Relaxed structures: Mo2Ir3Co3

In Mo2Ir3Co3, every Mo atom was replaced by Nb, Ta or W. Each began in the structure of Mo2Ir3Co3, and the atoms and the lattice relaxed within its symmetry.

Mo2Ir3Co3 (P-6m2), spin-polarized, relaxed in PBEsol (VASP):
{"group": "P-6m2", "cell": {"a": 5.343, "c": 4.172}, "sites": [["Co", "3j", 0.0051, 0.5026, 0], ["Ir", "3k", 0.342, 0.171, 0.5], ["Mo", "1a", 0, 0, 0], ["Mo", "1d", "1/3", "2/3", 0.5]]}

Nb2Ir3Co3 (P-6m2), spin-polarized, relaxed in PBEsol (VASP):
{"group": "P-6m2", "cell": {"a": 5.385, "c": 4.242}, "sites": [["Co", "3j", 0.5036, 0.0071, 0], ["Ir", "3k", 0.3448, 0.1724, 0.5], ["Nb", "1a", 0, 0, 0], ["Nb", "1d", "1/3", "2/3", 0.5]]}

Ta2Ir3Co3 (P-6m2), relaxed in PBEsol (VASP):
{"group": "P-6m2", "cell": {"a": 5.385, "c": 4.251}, "sites": [["Co", "3j", 0.1698, 0.3397, 0], ["Ir", "3k", 0.0116, 0.5058, 0.5], ["Ta", "1b", 0, 0, 0.5], ["Ta", "1e", "2/3", "1/3", 0]]}

W2Ir3Co3 (P-6m2), spin-polarized, relaxed in r2SCAN (VASP):
{"group": "P-6m2", "cell": {"a": 5.375, "c": 4.266}, "sites": [["Co", "3j", 0.0034, 0.5017, 0], ["Ir", "3k", 0.3389, 0.1694, 0.5], ["W", "1a", 0, 0, 0], ["W", "1d", "1/3", "2/3", 0.5]]}

Nb2Ir3Co3 (P-6m2), held on the lattice of Mo2Ir3Co3, spin-polarized, relaxed in r2SCAN (VASP):
{"group": "P-6m2", "cell": {"a": 5.373, "c": 4.256}, "sites": [["Co", "3j", 0.5038, 0.0075, 0], ["Ir", "3k", 0.343, 0.1715, 0.5], ["Nb", "1a", 0, 0, 0], ["Nb", "1d", "1/3", "2/3", 0.5]]}

Nb2Ir3Co3 (P-6m2), held on the lattice of Mo2Ir3Co3, spin-polarized, relaxed in PBEsol (VASP):
{"group": "P-6m2", "cell": {"a": 5.342, "c": 4.172}, "sites": [["Co", "3j", 0.5027, 0.0055, 0], ["Ir", "3k", 0.3448, 0.1724, 0.5], ["Nb", "1a", 0, 0, 0], ["Nb", "1d", "1/3", "2/3", 0.5]]}
